Relaxed structures: La5Ir2Zn5

The outermost plane of La on both faces of a (100) film of La5Ir2Zn5 was replaced by Sc, Nd or Sm. The film has 24 atoms in its cell. They relaxed, at the in-plane lattice that an earlier step gave it.

A (100) film of La5Ir2Zn5, about 12 Å thick (on the ordered crystal's own axes), relaxed in PBEsol:
24
Lattice="11.3135 0 0 0 4.3924 0 0 0 23.6503" pbc="T T F"
Zn 5.136 0 6.555
La 9.463 0 6.828
La 1.871 0 7.639
Ir 7.107 0 8.082
Zn 8.238 2.196 8.402
Zn 10.87 2.196 8.783
La 5.151 2.196 8.905
Zn 2.046 2.196 9.631
Ir 3.276 0 10.08
La 8.731 0 10.487
Zn 5.662 0 11.13
La 0.671 0 11.304
La 3.666 2.196 12.346
Zn 9.988 2.196 12.52
La 6.919 2.196 13.163
Ir 1.06 2.196 13.57
Zn 2.29 0 14.02
La 10.499 0 14.745
Zn 4.78 0 14.867
Zn 7.412 0 15.248
Ir 8.543 2.196 15.568
La 2.466 2.196 16.011
La 6.187 2.196 16.822
Zn 10.514 2.196 17.096

A (100) film of La5Ir2Zn5, about 12 Å thick (on the ordered crystal's own axes), relaxed in r2SCAN:
24
Lattice="11.3135 0 0 0 4.3924 0 0 0 23.6503" pbc="T T F"
Zn 5.182 0 6.37
La 9.533 0 6.581
La 1.931 0 7.53
Ir 7.187 0 7.829
Zn 8.308 2.196 8.181
Zn 10.923 2.196 8.631
La 5.229 2.196 8.847
Zn 2.1 2.196 9.556
Ir 3.314 0 10.039
La 8.683 0 10.351
Zn 5.637 0 11.225
La 0.68 0 11.264
La 3.656 2.196 12.387
Zn 10.013 2.196 12.426
La 6.967 2.196 13.3
Ir 1.022 2.196 13.612
Zn 2.237 0 14.094
La 10.421 0 14.803
Zn 4.727 0 15.019
Zn 7.342 0 15.469
Ir 8.463 2.196 15.821
La 2.405 2.196 16.121
La 6.117 2.196 17.069
Zn 10.468 2.196 17.28

A (100) film of La5Ir2Zn5, about 12 Å thick (on the ordered crystal's own axes), with Sc for the outermost La, relaxed in PBEsol:
24
Lattice="11.3135 0 0 0 4.3924 0 0 0 23.5435" pbc="T T F"
Zn 5.224 0 6.565
Sc 9.613 0 7.191
La 1.98 0 7.589
Ir 7.181 0 8.119
Zn 8.333 2.196 8.153
Zn 10.943 2.196 8.592
La 5.218 2.196 8.899
Zn 2.091 2.196 9.58
Ir 3.32 0 10.082
La 8.718 0 10.416
Zn 5.696 0 11.082
La 0.673 0 11.219
La 3.663 2.196 12.325
Zn 9.954 2.196 12.462
La 6.932 2.196 13.128
Ir 1.017 2.196 13.462
Zn 2.246 0 13.964
La 10.432 0 14.644
Zn 4.707 0 14.951
Zn 7.317 0 15.391
Ir 8.469 2.196 15.424
La 2.357 2.196 15.955
Sc 6.037 2.196 16.352
Zn 10.426 2.196 16.978

A (100) film of La5Ir2Zn5, about 12 Å thick (on the ordered crystal's own axes), with Sc for the outermost La, relaxed in r2SCAN:
24
Lattice="11.3135 0 0 0 4.3924 0 0 0 23.5435" pbc="T T F"
Zn 5.277 0 6.374
Sc 9.68 0 6.989
La 2.023 0 7.476
Ir 7.242 0 7.884
Zn 8.384 2.196 7.953
Zn 10.984 2.196 8.453
La 5.275 2.196 8.839
Zn 2.139 2.196 9.501
Ir 3.346 0 10.032
La 8.669 0 10.274
La 0.684 0 11.179
Zn 5.661 0 11.171
La 3.653 2.196 12.364
Zn 9.989 2.196 12.373
La 6.981 2.196 13.269
Ir 0.991 2.196 13.512
Zn 2.198 0 14.042
La 10.375 0 14.705
Zn 4.666 0 15.091
Zn 7.266 0 15.591
Ir 8.408 2.196 15.66
La 2.314 2.196 16.068
Sc 5.97 2.196 16.554
Zn 10.373 2.196 17.169

A (100) film of La5Ir2Zn5, about 12 Å thick (on the ordered crystal's own axes), with Nd for the outermost La, spin-polarized, relaxed in PBEsol (doubtful: the cells may differ in a second way, such as a distortion that only some of them made, so their differences needn't come from the stated change):
24
Lattice="11.3135 0 0 0 4.3924 0 0 0 23.5435" pbc="T T F"
Zn 5.295 0 6.504
Nd 9.337 0 6.896
La 1.752 0 7.551
Ir 6.923 0 8.406
Zn 8.105 2.196 8.458
Zn 10.784 2.196 8.721
La 4.958 2.196 8.784
Zn 1.91 2.196 9.562
Ir 3.183 0 9.993
La 8.818 0 10.498
Zn 5.693 0 10.873
La 0.674 0 11.339
La 3.663 2.196 12.205
Zn 9.957 2.196 12.671
La 6.832 2.196 13.046
Ir 1.153 2.196 13.551
Zn 2.427 0 13.982
Zn 4.866 0 14.823
La 10.692 0 14.76
Zn 7.545 0 15.086
Ir 8.727 2.196 15.137
La 2.585 2.196 15.992
Nd 6.313 2.196 16.647
Zn 10.355 2.196 17.04

A (100) film of La5Ir2Zn5, about 12 Å thick (on the ordered crystal's own axes), with Sm for the outermost La, spin-polarized, relaxed in PBEsol (doubtful: the cells may differ in a second way, such as a distortion that only some of them made, so their differences needn't come from the stated change):
24
Lattice="11.3135 0 0 0 4.3924 0 0 0 23.5435" pbc="T T F"
Zn 5.346 0 6.51
Sm 9.342 0 6.815
La 1.785 0 7.55
Zn 8.109 2.196 8.412
Ir 6.915 0 8.456
Zn 10.802 2.196 8.678
La 4.961 2.196 8.791
Zn 1.91 2.196 9.558
Ir 3.189 0 10.006
La 8.828 0 10.467
Zn 5.706 0 10.883
La 0.677 0 11.339
La 3.659 2.196 12.205
Zn 9.944 2.196 12.661
La 6.822 2.196 13.077
Ir 1.148 2.196 13.538
Zn 2.427 0 13.986
La 10.689 0 14.753
Zn 4.848 0 14.865
Zn 7.541 0 15.132
Ir 8.735 2.196 15.088
La 2.551 2.196 15.994
Sm 6.308 2.196 16.728
Zn 10.304 2.196 17.033
